Relaxed structures: ZnSe

One point defect at a time was put into strained ZnSe: Zn vacancy; Se vacancy. The perfect cell has 32 atoms. Its lattice was held, and the atoms relaxed.

A neutral Zn vacancy in ZnSe (I-4m2), under -1% of biaxial strain in the (001) plane, 32-atom cell, spin-polarized, relaxed in PBE (VASP):
{"group": "I-42m", "cell": {"a": 11.348, "c": 11.616}, "sites": [["Se", "8i", 0.1178, 0.1178, 0.8798], ["Se", "8i", 0.1259, 0.1259, 0.3748], ["Se", "16j", 0.1247, 0.3735, 0.1252], ["Zn", "2b", 0, 0, 0.5], ["Zn", "4c", 0, 0.5, 0], ["Zn", "8i", 0.2453, 0.2453, 0.9961], ["Zn", "16j", 0.0046, 0.2465, 0.7523]]}

A neutral Se vacancy in ZnSe (I-4m2), under -1% of biaxial strain in the (001) plane, 32-atom cell, relaxed in PBE (VASP):
{"group": "C2", "cell": {"a": 16.239, "b": 11.348, "c": 11.348, "beta": 134.33}, "sites": [["Se", "2a", 0, 0.249, 0], ["Se", "2a", 0, 0.7499, 0], ["Se", "2b", 0, 0.246, 0.5], ["Se", "4c", 0.0021, 0.4974, 0.2573], ["Se", "4c", 0.003, 0.9971, 0.2519], ["Se", "4c", 0.2372, 0.7384, 0.5011], ["Se", "4c", 0.245, 0.4977, 0.7424], ["Se", "4c", 0.2477, 0.4987, 0.2512], ["Se", "4c", 0.2499, 0.2407, 0.9999], ["Zn", "4c", 0.0796, 0.6346, 0.5009], ["Zn", "4c", 0.1178, 0.6191, 0.9927], ["Zn", "4c", 0.1248, 0.1182, 0.0067], ["Zn", "4c", 0.1263, 0.3713, 0.7523], ["Zn", "4c", 0.1269, 0.3683, 0.2597], ["Zn", "4c", 0.1296, 0.1282, 0.4996], ["Zn", "4c", 0.1328, 0.8681, 0.2601], ["Zn", "4c", 0.1462, 0.8921, 0.7916]]}
